Trigonal CaHgF3 from first principles

CaHgF3 was modelled from CaHgH3 (R3c; itself made from LiMgH3 by substitution) by replacing H by F.

The DFT code relaxed the cell in PBEsol, with the DFT code's soft PAW datasets, plane waves to 420 eV, Gaussian smearing of 0.1 eV. A copy was also relaxed with the machine-learned potential PET-MAD-S 1.6.

Computing times, on virtual CPUs of a shared Intel Xeon (Granite Rapids) server
Method | k-points | One run
PBEsol | 7×7×7 | 39 s on 1 CPU
r2SCAN | 7×7×7 | 66 s on 1 CPU
PET-MAD-S 1.6 | n/a | under 1 s on 1 CPU
One run is the wall time to compute the 10-atom cell from scratch, at fixed geometry with those k-points, plus any analysis of its bands, orbitals and charges, which differs between methods.

The cell's proportions changed by 25% as it relaxed. A machine-learned potential finds that this structure, once disturbed, distorts and gains at least 52 meV per atom. The density of states is a broadened average over interpolated bands, and can be 20% or more from the value at the Fermi level itself.

The crystal is trigonal (R3c). Its primitive cell in JSON:
{"lattice_angstrom": [[3.0492, 1.7605, 5.0995], [-3.0492, 1.7605, 5.0995], [0.0, -3.5209, 5.0995]], "species": ["F", "F", "F", "F", "F", "F", "Ca", "Ca", "Hg", "Hg"], "fractional": [[0.6581, 0.2795, 0.8491], [0.8491, 0.6581, 0.2795], [0.2795, 0.8491, 0.6581], [0.3491, 0.7795, 0.1581], [0.7795, 0.1581, 0.3491], [0.1581, 0.3491, 0.7795], [0.0025, 0.0025, 0.0025], [0.5025, 0.5025, 0.5025], [0.7311, 0.7311, 0.7311], [0.2311, 0.2311, 0.2311]]}

Formation energy (eV/atom): PBEsol gives −2.576, PET-MAD-S 1.6 gives −2.824
Volume per atom (Å³): PBEsol gives 16.42, PET-MAD-S 1.6 gives 16.52
Bulk modulus (GPa): PET-MAD-S 1.6 gives 57
Density of states at E_F (states/eV per atom): PBEsol gives 0.43

It has no band gap in PBEsol, and the states at the Fermi level are mainly Hg s and F p.

At 0 K, PET-MAD-S 1.6 finds it unstable, with imaginary vibration at the zone centre (down to 156i cm⁻¹).